Relaxed structures: IrAs3

In IrAs3, one Ir atom in 8 was replaced by Ni, Ru or Pd. All runs used one cell of 32 atoms, in which the atoms and the lattice relaxed.

Ni substituting for Ir in IrAs3 (Im-3), 1 in 8, relaxed in r2SCAN:
{"group": "R-3", "cell": {"a": 12.019, "c": 14.735}, "sites": [["As", "18f", 0.0182, 0.8379, 0.584], ["As", "18f", 0.0193, 0.8356, 0.0857], ["As", "18f", 0.0527, 0.4539, 0.8491], ["As", "18f", 0.0532, 0.4544, 0.3487], ["Ir", "3a", 0, 0, 0], ["Ir", "9d", 0, 0.5, 0.5], ["Ir", "9e", 0, 0.5, 0], ["Ni", "3b", 0, 0, 0.5]]}

Ni substituting for Ir in IrAs3 (Im-3), 1 in 8, relaxed in PBEsol:
{"group": "R-3", "cell": {"a": 11.969, "c": 14.681}, "sites": [["As", "18f", 0.0173, 0.838, 0.5835], ["As", "18f", 0.0188, 0.8352, 0.0853], ["As", "18f", 0.052, 0.4531, 0.8492], ["As", "18f", 0.0529, 0.454, 0.3489], ["Ir", "3a", 0, 0, 0], ["Ir", "9d", 0, 0.5, 0.5], ["Ir", "9e", 0, 0.5, 0], ["Ni", "3b", 0, 0, 0.5]]}

Ru substituting for Ir in IrAs3 (Im-3), 1 in 8, relaxed in r2SCAN:
{"group": "R-3", "cell": {"a": 12.044, "c": 14.724}, "sites": [["As", "18f", 0.0194, 0.8356, 0.0857], ["As", "18f", 0.0195, 0.8367, 0.5846], ["As", "18f", 0.0523, 0.4538, 0.3484], ["As", "18f", 0.0526, 0.4537, 0.8488], ["Ir", "3a", 0, 0, 0], ["Ir", "9d", 0, 0.5, 0.5], ["Ir", "9e", 0, 0.5, 0], ["Ru", "3b", 0, 0, 0.5]]}

Ru substituting for Ir in IrAs3 (Im-3), 1 in 8, relaxed in PBEsol:
{"group": "R-3", "cell": {"a": 11.996, "c": 14.675}, "sites": [["As", "18f", 0.0185, 0.8367, 0.5844], ["As", "18f", 0.0189, 0.8352, 0.0853], ["As", "18f", 0.0519, 0.4528, 0.849], ["As", "18f", 0.0523, 0.4534, 0.3488], ["Ir", "3a", 0, 0, 0], ["Ir", "9d", 0, 0.5, 0.5], ["Ir", "9e", 0, 0.5, 0], ["Ru", "3b", 0, 0, 0.5]]}

Pd substituting for Ir in IrAs3 (Im-3), 1 in 8, relaxed in r2SCAN:
{"group": "R-3", "cell": {"a": 12.087, "c": 14.76}, "sites": [["As", "18f", 0.0183, 0.8355, 0.0857], ["As", "18f", 0.0201, 0.8327, 0.5856], ["As", "18f", 0.0521, 0.4533, 0.3489], ["As", "18f", 0.0549, 0.4552, 0.8493], ["Ir", "3a", 0, 0, 0], ["Ir", "9d", 0, 0.5, 0.5], ["Ir", "9e", 0, 0.5, 0], ["Pd", "3b", 0, 0, 0.5]]}

Pd substituting for Ir in IrAs3 (Im-3), 1 in 8, relaxed in PBEsol:
{"group": "R-3", "cell": {"a": 12.038, "c": 14.704}, "sites": [["As", "18f", 0.0178, 0.8351, 0.0853], ["As", "18f", 0.0194, 0.8326, 0.5851], ["As", "18f", 0.0518, 0.4526, 0.3491], ["As", "18f", 0.0546, 0.4546, 0.8495], ["Ir", "3a", 0, 0, 0], ["Ir", "9d", 0, 0.5, 0.5], ["Ir", "9e", 0, 0.5, 0], ["Pd", "3b", 0, 0, 0.5]]}
